Crystal record: Rh2NiCu2Al5 (Cm)

Rh2NiCu2Al5 was built from Ru2NiCu2Al5 (Cm; itself made from AlCu by substitution) by replacing Ru by Rh.

We optimised the atoms and lattice with plane-wave r2SCAN in our DFT code, keeping the symmetry. For comparison we relaxed it with the hybrid HSE06 (our DFT code) and the machine-learned potential SevenNet-l3i5.

Computing times, on virtual CPUs of a shared AMD EPYC server
Method | k-points | One run
r2SCAN (our DFT code) | 8×8×8 | 4.6 min on 1 CPU
r2SCAN (VASP) | 8×8×8 | not given
MS-B86bl (VASP) | 8×8×8 | not given
r2SCAN+rVV10 (our DFT code) | 8×8×8 | 2 min on 1 CPU
HSE06 (our DFT code) | 8×8×8 | 97 s on 12 CPUs
SevenNet-l3i5 | n/a | under 1 s on 1 CPU
One run is the wall time to compute the 10-atom cell from scratch, at fixed geometry with those k-points, plus any analysis of its bands, orbitals and charges, which differs between methods.

The properties listed below are for a state with no moment on Ni. HSE06 tends to make a metal's bands too wide and its moments too large, so a GGA is often nearer to measurement. The density of states is a broadened average over interpolated bands, and can be 20% or more from the value at the Fermi level itself.

data_Rh2NiCu2Al5
_symmetry_space_group_name_H-M 'Cm'
_symmetry_Int_Tables_number 8
_cell_length_a 11.948
_cell_length_b 4.106
_cell_length_c 6.844
_cell_angle_alpha 90
_cell_angle_beta 123.37
_cell_angle_gamma 90
loop_
_atom_site_label
_atom_site_fract_x
_atom_site_fract_y
_atom_site_fract_z
Al1 0.5042 0 0.5102
Al2 0.1611 0 0.8487
Al3 0.833 0 0.1383
Al4 0.3654 0 0.7423
Al5 0.6361 0 0.264
Ni1 0.7432 0 0.716
Cu1 0.9926 0 0.0059
Cu2 0.1003 0 0.4412
Rh1 0.2525 0 0.2642
Rh2 0.9116 0 0.5694

Method | Formation energy (eV/atom) | Volume per atom (Å³) | Bulk modulus (GPa) | Density of states at E_F (states/eV per atom)
r2SCAN | −0.583 | 14.02 | n/a | 0.38
HSE06 | −0.652 | 14.19 | n/a | 0.32
SevenNet-l3i5 | −0.622 | 14.43 | 136 | n/a

It has no band gap in r2SCAN. It has none in HSE06 either.

At 0 K, SevenNet-l3i5 finds no imaginary vibration in a supercell of 80 atoms.